Relaxed structures: CdZn5S2Se4

In CdZn5S2Se4, one Zn atom in 10 (site 5 of 5) was replaced by Fe, Ag or In. All runs used one cell of 24 atoms, in which the atoms and the lattice relaxed.

CdZn5S2Se4 (P1), relaxed in r2SCAN (VASP):
24
Lattice="0.0001 7.9861 0.0005 2.3209 -3.9934 -6.5266 -8.085 -1.997 -6.5129" pbc="T T T"
Se -5.764 -1.997 -10.554
Se -5.764 1.996 -10.554
Zn -3.422 -2.005 -9.699
Zn -3.422 1.988 -9.699
S -3.308 -1.995 -7.387
Se -7.071 0 -7.402
S -3.308 1.998 -7.387
Se -7.071 3.993 -7.401
Se -0.005 0.005 -7.329
Se -0.005 3.998 -7.328
Cd -4.598 0.002 -6.572
Cd -4.598 3.995 -6.572
Zn -1.164 -1.989 -6.487
Zn 2.278 0 -6.488
Zn -1.164 2.004 -6.486
Zn 2.278 3.993 -6.487
S -1.176 -1.999 -4.112
S -1.176 1.994 -4.111
Se -4.573 -0.006 -3.958
Se -4.573 3.987 -3.958
Zn 1.049 -1.996 -3.345
Zn -2.208 -0.006 -3.279
Zn 1.049 1.998 -3.344
Zn -2.208 3.988 -3.279

Fe substituting for Zn (site 5 of 5) in CdZn5S2Se4 (P1), 1 in 10, spin-polarized, relaxed in r2SCAN (VASP):
24
Lattice="0.0001 7.9849 0.0008 2.3452 -3.9931 -6.5322 -8.0758 -1.9969 -6.4851" pbc="T T T"
Se -5.737 -1.998 -10.541
Se -5.744 1.995 -10.53
Zn -3.398 -2.008 -9.682
Zn -3.406 2.001 -9.68
S -3.297 -2.003 -7.368
Se -7.062 -0.001 -7.377
S -3.296 2.002 -7.367
Se -7.053 3.994 -7.371
Se 0.004 0.003 -7.344
Se 0.016 3.994 -7.332
Cd -4.584 0 -6.559
Zn -1.144 -1.988 -6.485
Zn 2.297 0.002 -6.505
Zn -1.144 1.995 -6.484
Cd -4.581 3.992 -6.524
Zn 2.3 3.991 -6.493
S -1.154 -1.995 -4.116
S -1.157 1.991 -4.116
Se -4.566 -0.004 -3.943
Se -4.565 3.992 -3.903
Zn 1.067 -1.99 -3.348
Zn -2.196 -0.006 -3.277
Zn 1.063 1.989 -3.348
Fe -2.179 3.991 -3.287

Fe substituting for Zn (site 5 of 5) in CdZn5S2Se4 (P1), 1 in 10, spin-polarized, relaxed in PBEsol (VASP):
24
Lattice="0.0002 7.9381 0.0008 2.3079 -3.9696 -6.4821 -8.0244 -1.9854 -6.4629" pbc="T T T"
Se -5.723 -1.983 -10.482
Se -5.717 1.982 -10.472
Zn -3.398 -1.986 -9.628
Zn -3.395 1.985 -9.624
S -3.286 -1.985 -7.328
Se -7.019 -0.002 -7.347
Se -0.007 -0.001 -7.326
S -3.286 1.984 -7.325
Se -7.008 3.97 -7.339
Se -0.006 3.967 -7.278
Cd -4.565 -0.001 -6.524
Zn 2.257 0 -6.454
Cd -4.554 3.969 -6.505
Zn -1.147 -1.98 -6.434
Zn -1.148 1.974 -6.434
Zn 2.263 3.968 -6.441
S -1.18 2.001 -4.076
S -1.175 5.937 -4.073
Se -4.54 0 -3.929
Se -4.503 3.969 -3.901
Zn 1.041 -1.984 -3.321
Zn -2.183 0 -3.26
Zn 1.034 1.985 -3.325
Fe -2.171 3.97 -3.282

Ag substituting for Zn (site 5 of 5) in CdZn5S2Se4 (P1), 1 in 10, spin-polarized, relaxed in r2SCAN (VASP):
24
Lattice="-0.0043 8.045 -0.0113 2.3655 -4.0146 -6.5178 -8.098 -1.9978 -6.4599" pbc="T T T"
Se -5.721 -2.006 -10.511
Se -5.784 2.038 -10.503
Zn -3.392 -2.016 -9.652
Zn -3.438 2.035 -9.659
Se -7.075 0.008 -7.352
Se -7.087 4.041 -7.357
Se 0.018 -4.003 -7.313
S -3.302 -2.011 -7.332
Se 0.01 0.017 -7.262
S -3.311 2.034 -7.337
Zn -1.136 -1.983 -6.462
Cd -4.583 0.01 -6.528
Zn 2.318 0.007 -6.505
Zn -1.143 2.031 -6.476
Cd -4.599 4.037 -6.505
Zn 2.307 4.031 -6.494
S -1.103 -1.9 -4.13
S -1.091 1.906 -4.141
Se -4.58 -0.005 -3.909
Se -4.702 4.032 -3.903
Zn 1.075 -1.98 -3.35
Zn 1.09 1.988 -3.357
Zn -2.182 0.006 -3.284
Ag -2.148 4.022 -3.331

Ag substituting for Zn (site 5 of 5) in CdZn5S2Se4 (P1), 1 in 10, spin-polarized, relaxed in PBEsol (VASP):
24
Lattice="-0.0059 7.9916 -0.0116 2.3602 -3.9881 -6.483 -8.0375 -1.9826 -6.4111" pbc="T T T"
Se -5.67 -1.988 -10.45
Se -5.734 2.03 -10.435
Zn -3.359 -1.997 -9.579
Zn -3.409 2.034 -9.592
S -3.275 -1.997 -7.272
Se -7.014 0.01 -7.307
S -3.285 2.025 -7.283
Se -7.028 4.02 -7.303
Se 0.02 4.007 -7.288
Se 0.019 0.007 -7.243
Cd -4.543 0.014 -6.479
Zn 2.314 0.006 -6.482
Zn 2.301 4.01 -6.462
Zn -1.111 -1.978 -6.419
Zn -1.122 1.999 -6.437
Cd -4.559 4.012 -6.448
S -1.101 -1.906 -4.098
S -1.09 1.908 -4.113
Se -4.545 0.003 -3.878
Se -4.658 4.013 -3.862
Zn 1.072 -1.964 -3.333
Zn -2.155 0.004 -3.269
Zn 1.086 1.976 -3.348
Ag -2.135 3.992 -3.319

In substituting for Zn (site 5 of 5) in CdZn5S2Se4 (P1), 1 in 10, relaxed in r2SCAN (VASP):
24
Lattice="0.0089 8.1505 -0.0053 2.3552 -4.0683 -6.5567 -8.1469 -2.0422 -6.5179" pbc="T T T"
Zn -5.799 -2.043 -13.031
Se -5.753 -2.046 -10.573
Se -5.851 2.053 -10.564
Zn -3.446 -2.086 -9.701
Zn -3.506 2.07 -9.708
S -3.332 -2.046 -7.377
Se -7.115 -0.017 -7.388
S -3.336 2.037 -7.382
Se -7.139 4.076 -7.405
Se 0.031 -0.004 -7.315
Se -0.001 4.074 -7.33
Cd -4.609 -0.004 -6.573
Cd -4.634 4.075 -6.607
Zn -1.152 -2.015 -6.55
Zn -1.15 2.012 -6.544
Zn 2.318 4.083 -6.513
S -1.064 -1.778 -4.201
S -1.071 1.82 -4.177
Se -4.814 4.07 -3.977
Se -4.624 -0.025 -3.935
In -2.154 4.106 -3.459
Zn 1.109 -1.979 -3.343
Zn 1.128 2.002 -3.336
Zn -2.251 0.008 -3.25

In substituting for Zn (site 5 of 5) in CdZn5S2Se4 (P1), 1 in 10, relaxed in PBEsol (VASP):
24
Lattice="0.0006 8.0849 -0.0052 2.3428 -4.038 -6.5463 -8.099 -2.0175 -6.5115" pbc="T T T"
Zn -5.737 -2.014 -13.003
Se -5.721 -2.027 -10.557
Se -5.81 2.04 -10.57
Zn -3.423 -2.055 -9.685
Zn -3.478 2.065 -9.708
S -3.318 -2.019 -7.373
Se -7.073 -0.004 -7.398
S -3.326 2.026 -7.39
Se -7.097 4.054 -7.415
Se -0.004 4.047 -7.35
Se 0.023 0.003 -7.206
Cd -4.59 0.004 -6.571
Cd -4.611 4.047 -6.613
Zn -1.16 -2.023 -6.526
Zn -1.165 2.031 -6.529
Zn 2.297 4.05 -6.515
S -1.085 -1.837 -4.186
S -1.069 1.844 -4.182
Se -4.776 4.048 -3.995
Se -4.591 -0.007 -3.949
Zn 1.093 -1.982 -3.355
Zn -2.227 0.004 -3.278
Zn 1.125 1.99 -3.347
In -2.172 4.048 -3.329
